Relaxed structures: ZrNbO4

A uniaxial stress strained ZrNbO4 along [11-20]. Positive strain is tensile. Indices refer to the conventional cell of the ordered crystal (R-3m). On the cubic axes of the simpler crystal in which Nb and Zr aren't told apart, [11-20] is of the type <110>. The atoms and the rest of the lattice relaxed, so that the only stress is the imposed one.

ZrNbO4 (R-3m), unstable to distortion according to a learned potential, relaxed in PBEsol (VASP):
{"group": "R-3m", "cell": {"a": 3.554, "c": 17.223}, "sites": [["Nb", "3b", 0, 0, 0.5], ["O", "6c", 0, 0, 0.1285], ["O", "6c", 0, 0, 0.3766], ["Zr", "3a", 0, 0, 0]]}

ZrNbO4 (R-3m), -0.75% uniaxial strain along [11-20], relaxed in PBEsol (VASP):
{"group": "C2/m", "cell": {"a": 6.162, "b": 3.528, "c": 6.12, "beta": 109.44}, "sites": [["Nb", "2d", 0, 0.5, 0.5], ["O", "4i", 0.1238, 0.5, 0.8694], ["O", "4i", 0.1289, 0, 0.3842], ["Zr", "2a", 0, 0, 0]]}

ZrNbO4 (R-3m), -0.75% uniaxial strain along [11-20], relaxed in PBE (SIESTA):
{"group": "C2/m", "cell": {"a": 6.24, "b": 3.567, "c": 6.215, "beta": 109.36}, "sites": [["Nb", "2d", 0, 0.5, 0.5], ["O", "4i", 0.1239, 0.5, 0.8696], ["O", "4i", 0.1285, 0, 0.383], ["Zr", "2a", 0, 0, 0]]}

ZrNbO4 (R-3m), -1.5% uniaxial strain along [11-20], relaxed in PBEsol (VASP):
{"group": "C2/m", "cell": {"a": 6.171, "b": 3.501, "c": 6.143, "beta": 109.24}, "sites": [["Nb", "2d", 0, 0.5, 0.5], ["O", "4i", 0.1242, 0.5, 0.8687], ["O", "4i", 0.1294, 0, 0.3829], ["Zr", "2a", 0, 0, 0]]}

ZrNbO4 (R-3m), -1.5% uniaxial strain along [11-20], relaxed in PBE (SIESTA):
{"group": "C2/m", "cell": {"a": 6.251, "b": 3.54, "c": 6.233, "beta": 109.16}, "sites": [["Nb", "2d", 0, 0.5, 0.5], ["O", "4i", 0.1243, 0.5, 0.869], ["O", "4i", 0.1291, 0, 0.382], ["Zr", "2a", 0, 0, 0]]}

ZrNbO4 (R-3m), -2.25% uniaxial strain along [11-20], relaxed in PBEsol (VASP):
{"group": "C2/m", "cell": {"a": 6.18, "b": 3.474, "c": 6.167, "beta": 109.04}, "sites": [["Nb", "2d", 0, 0.5, 0.5], ["O", "4i", 0.1246, 0.5, 0.8679], ["O", "4i", 0.13, 0, 0.3815], ["Zr", "2a", 0, 0, 0]]}

ZrNbO4 (R-3m), -2.25% uniaxial strain along [11-20], relaxed in PBE (SIESTA):
{"group": "C2/m", "cell": {"a": 6.266, "b": 3.513, "c": 6.247, "beta": 108.97}, "sites": [["Nb", "2d", 0, 0.5, 0.5], ["O", "4i", 0.1247, 0.5, 0.8685], ["O", "4i", 0.1298, 0, 0.381], ["Zr", "2a", 0, 0, 0]]}

ZrNbO4 (R-3m), -2.25% uniaxial strain along [11-20], other dimensions held, relaxed in PBEsol (VASP):
{"group": "C2/m", "cell": {"a": 6.156, "b": 3.474, "c": 6.096, "beta": 109.67}, "sites": [["Nb", "2d", 0, 0.5, 0.5], ["O", "4i", 0.1244, 0.5, 0.8691], ["O", "4i", 0.13, 0, 0.3834], ["Zr", "2a", 0, 0, 0]]}

ZrNbO4 (R-3m), -2.25% uniaxial strain along [11-20], other dimensions held, relaxed in PBE (SIESTA):
{"group": "C2/m", "cell": {"a": 6.225, "b": 3.513, "c": 6.203, "beta": 109.54}, "sites": [["Nb", "2d", 0, 0.5, 0.5], ["O", "4i", 0.1242, 0.5, 0.8691], ["O", "4i", 0.1294, 0, 0.382], ["Zr", "2a", 0, 0, 0]]}
